Relaxed structures: BaMnPtO6

Films of BaMnPtO6 with (11-20) faces were cut to different thicknesses. Each has the bulk's composition, and bare surfaces. The in-plane lattice was held at the bulk's, and all atoms relaxed.

BaMnPtO6 (P312), spin-polarized, relaxed in PBEsol:
{"group": "P312", "cell": {"a": 5.121, "c": 5.575}, "sites": [["Ba", "1a", 0, 0, 0], ["Mn", "1d", "1/3", "2/3", 0.5], ["O", "6l", 0.0159, 0.3976, 0.6888], ["Pt", "1f", "2/3", "1/3", 0.5]]}

BaMnPtO6 (P312), spin-polarized, relaxed in r2SCAN+rVV10:
{"group": "P312", "cell": {"a": 5.106, "c": 5.666}, "sites": [["Ba", "1a", 0, 0, 0], ["Mn", "1d", "1/3", "2/3", 0.5], ["O", "6l", 0.0116, 0.3932, 0.6883], ["Pt", "1f", "2/3", "1/3", 0.5]]}

The (11-20) surface of BaMnPtO6 (P312), 5.1 Å film, spin-polarized, relaxed in r2SCAN:
18
Lattice="5.711 0 0 0 8.8679 0 0 0 17.6783" pbc="T T F"
O 4.285 2.102 6.474
O 3.782 6.107 6.734
O 4.552 8.697 7.642
Pt 3.091 7.428 7.732
Mn 3.59 1.445 7.787
Ba 5.398 4.226 7.793
O 2.186 0.413 7.91
O 2.654 3.128 8.001
O 1.407 6.36 8.347
O 4.304 1.926 9.332
O 3.057 7.562 9.677
O 3.525 4.847 9.768
Pt 2.62 2.994 9.946
Mn 2.121 5.879 9.891
Ba 0.313 8.66 9.885
O 1.159 4.263 10.036
O 1.929 1.673 10.945
O 1.426 6.536 11.204

The (11-20) surface of BaMnPtO6 (P312), 5.1 Å film, spin-polarized, relaxed in PBEsol:
18
Lattice="5.5754 0 0 0 8.8696 0 0 0 17.6783" pbc="T T F"
O 4.229 2.077 6.438
O 3.708 6.119 6.763
O 4.47 8.681 7.676
Mn 3.578 1.419 7.758
Ba 5.229 4.272 7.773
Pt 2.984 7.411 7.786
O 2.156 0.435 7.887
O 2.667 3.144 7.96
O 1.315 6.355 8.374
O 4.26 1.921 9.304
O 2.908 7.579 9.718
O 3.419 4.869 9.791
Pt 2.591 2.976 9.893
Mn 1.998 5.853 9.92
Ba 0.347 8.707 9.905
O 1.105 4.247 10.002
O 1.867 1.684 10.915
O 1.346 6.512 11.24

The (11-20) surface of BaMnPtO6 (P312), 5.1 Å film, spin-polarized, relaxed in r2SCAN+rVV10:
18
Lattice="5.6649 0 0 0 8.8446 0 0 0 17.6783" pbc="T T F"
O 4.237 2.1 6.458
O 3.747 6.079 6.746
O 4.517 8.676 7.625
Pt 3.056 7.406 7.736
Mn 3.556 1.442 7.775
Ba 5.377 4.205 7.793
O 2.152 0.414 7.914
O 2.621 3.13 7.999
O 1.379 6.348 8.365
O 4.286 1.926 9.313
O 3.044 7.552 9.68
O 3.513 4.836 9.764
Pt 2.608 2.984 9.942
Mn 2.109 5.864 9.903
Ba 0.287 8.627 9.885
O 1.148 4.254 10.053
O 1.917 1.657 10.932
O 1.428 6.523 11.221

The (11-20) surface of BaMnPtO6 (P312), 7.7 Å film, spin-polarized, relaxed in r2SCAN:
27
Lattice="5.711 0 0 0 8.8679 0 0 0 20.2388" pbc="T T F"
O 2.22 2.448 6.466
O 3.631 0.197 6.743
O 4.138 6.244 6.752
Mn 2.57 1.397 7.635
Pt 2.998 7.438 7.573
Ba 0.128 4.368 7.654
O 1.614 8.866 8.035
O 1.86 6.099 8.524
O 3.81 1.762 8.809
O 1.437 2.484 8.876
O 3.904 7.238 9.27
O 3.876 4.502 9.392
Ba 0 0.274 10.119
Pt 2.856 3 10.119
Mn 2.856 5.922 10.119
O 1.835 4.502 10.847
O 1.807 7.238 10.969
O 1.901 1.762 11.43
O 4.274 2.484 11.362
O 3.851 6.099 11.715
O 4.097 8.866 12.204
Mn 3.141 1.397 12.604
Ba 5.583 4.368 12.584
Pt 2.713 7.438 12.665
O 2.08 0.197 13.496
O 1.573 6.244 13.486
O 3.491 2.448 13.772

The (11-20) surface of BaMnPtO6 (P312), 7.7 Å film, spin-polarized, relaxed in PBEsol (doubtful):
27
Lattice="5.5754 0 0 0 8.8696 0 0 0 20.2388" pbc="T T F"
O 2.178 2.459 6.456
O 3.556 0.2 6.746
O 4.158 6.29 6.722
Mn 2.514 1.402 7.614
Pt 2.991 7.432 7.594
Ba 0.117 4.417 7.672
O 1.585 8.858 8.002
O 1.874 6.074 8.498
O 3.74 1.758 8.803
O 1.385 2.448 8.851
O 3.848 7.219 9.314
O 3.852 4.499 9.477
Ba 0 0.302 10.119
Pt 2.788 2.984 10.119
Mn 2.788 5.909 10.119
O 1.724 4.499 10.762
O 1.728 7.219 10.925
O 1.835 1.758 11.436
O 4.191 2.448 11.387
O 3.701 6.074 11.74
O 3.991 8.858 12.237
Mn 3.061 1.402 12.625
Ba 5.458 4.417 12.567
Pt 2.584 7.432 12.645
O 2.019 0.2 13.493
O 1.418 6.29 13.517
O 3.398 2.459 13.782

The (11-20) surface of BaMnPtO6 (P312), 7.7 Å film, spin-polarized, relaxed in r2SCAN+rVV10:
27
Lattice="5.6649 0 0 0 8.8446 0 0 0 20.2388" pbc="T T F"
O 2.196 2.457 6.476
O 3.604 0.2 6.744
O 4.103 6.221 6.754
Mn 2.544 1.397 7.637
Ba 0.123 4.34 7.647
Pt 2.967 7.418 7.574
O 1.586 8.842 8.031
O 1.83 6.085 8.531
O 3.787 1.758 8.808
O 1.412 2.471 8.884
O 3.876 7.224 9.268
O 3.849 4.492 9.389
Ba 0 0.268 10.119
Pt 2.832 2.991 10.119
Mn 2.832 5.909 10.119
O 1.816 4.492 10.85
O 1.789 7.224 10.971
O 1.878 1.758 11.431
O 4.253 2.471 11.354
O 3.835 6.085 11.708
O 4.078 8.842 12.207
Mn 3.121 1.397 12.602
Ba 5.542 4.34 12.592
Pt 2.698 7.418 12.664
O 2.061 0.2 13.494
O 1.562 6.221 13.484
O 3.469 2.457 13.763

The (11-20) surface of BaMnPtO6 (P312), 10.2 Å film, spin-polarized, relaxed in r2SCAN:
36
Lattice="5.711 0 0 0 8.8679 0 0 0 22.7993" pbc="T T F"
O 3.445 2.334 6.382
O 3.962 6.082 6.744
O 4.345 0.009 7.328
Mn 3.197 1.43 7.673
Pt 3.148 7.371 7.705
O 1.99 0.117 7.778
Ba 0.048 4.306 7.889
O 1.886 2.555 8.492
O 1.723 6.251 8.54
O 4.197 1.916 9.024
O 3.793 4.674 9.434
O 3.7 7.362 9.51
Ba 0.197 0.077 9.901
Pt 2.919 3.039 10.111
Mn 2.65 5.92 10.217
O 1.624 4.407 10.655
O 2.048 1.517 11.05
O 1.589 7.142 11.183
O 4.122 2.708 11.616
O 3.663 5.951 11.749
O 4.087 8.841 12.144
Mn 3.061 1.486 12.582
Pt 2.792 7.473 12.688
Ba 5.514 4.51 12.898
O 2.011 2.928 13.289
O 1.918 0.24 13.365
O 1.514 6.35 13.775
O 3.988 1.817 14.26
O 3.826 6.989 14.307
Ba 5.663 8.74 14.91
O 3.722 4.551 15.021
Pt 2.563 2.937 15.094
Mn 2.514 5.864 15.126
O 1.366 4.442 15.472
O 1.75 1.648 16.055
O 2.266 6.768 16.417

The (11-20) surface of BaMnPtO6 (P312), 10.2 Å film, spin-polarized, relaxed in PBEsol:
36
Lattice="5.5754 0 0 0 8.8696 0 0 0 22.7993" pbc="T T F"
O 3.239 1.943 6.156
O 4.088 6.166 6.738
O 4.346 0.007 7.525
Mn 3.213 1.38 7.622
Pt 3.154 7.287 7.796
Ba 0.115 4.366 7.908
O 2.068 0.128 8.008
O 2.049 2.659 8.361
O 1.756 6.188 8.583
O 4.321 2.094 8.843
O 3.879 4.79 9.61
O 3.461 7.49 9.696
Ba 0.121 0.104 10.022
Pt 3.018 3.054 10.042
Mn 2.592 5.938 10.295
O 1.65 4.359 10.57
O 2.112 1.547 10.906
O 1.382 7.019 11.236
O 4.193 2.585 11.563
O 3.464 5.982 11.893
O 3.925 8.794 12.23
Mn 2.984 1.503 12.504
Ba 5.455 4.539 12.777
Pt 2.557 7.489 12.757
O 2.114 3.056 13.103
O 1.697 0.355 13.189
O 1.254 6.529 13.956
O 3.82 1.753 14.216
O 3.526 7.094 14.438
O 3.508 4.563 14.792
Ba 5.46 8.8 14.891
Pt 2.422 2.853 15.004
Mn 2.363 5.815 15.177
O 1.229 4.442 15.274
O 1.487 1.732 16.061
O 2.337 6.378 16.644

The (11-20) surface of BaMnPtO6 (P312), 10.2 Å film, spin-polarized, relaxed in r2SCAN+rVV10:
36
Lattice="5.6649 0 0 0 8.8446 0 0 0 22.7993" pbc="T T F"
O 3.426 2.272 6.337
O 3.874 6.054 6.762
O 4.331 8.825 7.378
Mn 3.201 1.42 7.663
O 1.978 0.127 7.82
Pt 3.108 7.338 7.759
Ba 0.042 4.291 7.881
O 1.912 2.578 8.462
O 1.673 6.23 8.583
O 4.232 1.965 8.972
O 3.787 4.714 9.468
O 3.591 7.403 9.586
Ba 0.177 0.078 9.937
Pt 2.94 3.041 10.086
Mn 2.594 5.907 10.26
O 1.605 4.361 10.648
O 2.093 1.488 10.985
O 1.499 7.088 11.234
O 4.166 2.665 11.566
O 3.572 5.91 11.814
O 4.06 8.783 12.151
Mn 3.071 1.485 12.539
Pt 2.724 7.463 12.713
Ba 5.488 4.5 12.862
O 2.074 2.981 13.214
O 1.877 0.292 13.331
O 1.433 6.388 13.827
O 3.992 1.808 14.216
O 3.753 7 14.337
Ba 5.623 8.713 14.919
Pt 2.557 2.916 15.04
O 3.687 4.55 14.979
Mn 2.464 5.842 15.136
O 1.333 4.403 15.421
O 1.791 1.631 16.038
O 2.239 6.694 16.462
